Relaxed structures: RuO2

In RuO2, every Ru atom was replaced by Sn or Ir. Each began in the structure of RuO2, and the atoms and the lattice relaxed within its symmetry.

RuO2 (P42/mnm), relaxed in RPBE (SIESTA):
{"group": "P4_2/mnm", "cell": {"a": 4.562, "c": 3.139}, "sites": [["O", "4f", 0.1942, 0.8058, 0.5], ["Ru", "2a", 0, 0, 0]]}

SnO2 (P42/mnm), relaxed in RPBE (SIESTA):
{"group": "P4_2/mnm", "cell": {"a": 4.911, "c": 3.301}, "sites": [["O", "4f", 0.1922, 0.8078, 0.5], ["Sn", "2a", 0, 0, 0]]}

IrO2 (P42/mnm), relaxed in RPBE (SIESTA):
{"group": "P4_2/mnm", "cell": {"a": 4.555, "c": 3.197}, "sites": [["Ir", "2a", 0, 0, 0], ["O", "4f", 0.1917, 0.8083, 0.5]]}

SnO2 (P42/mnm), held on the lattice of RuO2, relaxed in PBE (VASP):
{"group": "P4_2/mnm", "cell": {"a": 4.524, "c": 3.122}, "sites": [["O", "4f", 0.1952, 0.8048, 0.5], ["Sn", "2a", 0, 0, 0]]}

SnO2 (P42/mnm), held on the lattice of RuO2, relaxed in PBEsol (GPAW):
{"group": "P4_2/mnm", "cell": {"a": 4.461, "c": 3.088}, "sites": [["O", "4f", 0.1951, 0.8049, 0.5], ["Sn", "2a", 0, 0, 0]]}

SnO2 (P42/mnm), held on the lattice of RuO2, relaxed in r2SCAN (VASP):
{"group": "P4_2/mnm", "cell": {"a": 4.483, "c": 3.113}, "sites": [["O", "4f", 0.195, 0.805, 0.5], ["Sn", "2a", 0, 0, 0]]}

SnO2 (P42/mnm), held on the lattice of RuO2, relaxed in RPBE (SIESTA):
{"group": "P4_2/mnm", "cell": {"a": 4.562, "c": 3.138}, "sites": [["O", "4f", 0.195, 0.805, 0.5], ["Sn", "2a", 0, 0, 0]]}
